Computed properties of TaTiS2 (P63/mmc)

This crystal was derived from TaSnS2 (P63/mmc) by replacing Sn by Ti.

Method
We optimised the atoms and lattice with plane-wave PBEsol, keeping the symmetry. We then ran the hybrid HSE03 on the result. For comparison we relaxed it with the machine-learned potential MACE-MPA-0.

Computing times, on virtual CPUs of a shared Intel Xeon (Granite Rapids) server
Method | k-points | One run
PBEsol | 14×14×2 | 92 s on 1 CPU
r2SCAN | 14×14×2 | 77 s on 2 CPUs
HSE03 | 8×8×1 | 2.6 min on 2 CPUs
MACE-MPA-0 | n/a | under 1 s on 1 CPU
One run is the wall time to compute the 8-atom cell from scratch, at fixed geometry with those k-points, plus any analysis of its bands, orbitals and charges, which differs between methods.

A machine-learned potential finds that this structure, once disturbed, distorts and gains at least 34 meV per atom. The density of states is a broadened average over interpolated bands, and can be 20% or more from the value at the Fermi level itself. The formation energy's elemental references include the S8 molecule. Bulk TaTiS2 was computed with parallel spins. At its relaxed geometry under PBEsol, the lower of two antiparallel starts ends about 15 meV per magnetic atom higher, and no other order was tried.

Structure
The crystal is hexagonal (P63/mmc). Its primitive cell in extended XYZ format, in Å:
8
Lattice="3.1925 0 0 -1.5962 2.7648 0 0 0 16.1127" pbc="T T T"
S 0 0 5.642
S 0 0 13.698
S 0 0 2.415
S 0 0 10.471
Ti 0 0 0
Ti 0 0 8.056
Ta 1.596 0.922 12.085
Ta 0 1.843 4.028

Properties
Formation energy (eV/atom): PBEsol gives −0.815, MACE-MPA-0 gives −0.723
Spin moment per atom (μB): PBEsol gives 0.28, HSE03 gives 0.35
Volume per atom (Å³): PBEsol gives 17.78, MACE-MPA-0 gives 19.03
Bulk modulus (GPa): PBEsol gives 116, MACE-MPA-0 gives 120
Density of states at E_F (states/eV per atom): PBEsol gives 0.73
Shear modulus (GPa): PBEsol gives 37, MACE-MPA-0 gives 46

It has no band gap in PBEsol, and the states at the Fermi level are mainly Ti d.

Stability
At 0 K, PBEsol finds a vibration that is very soft or unstable.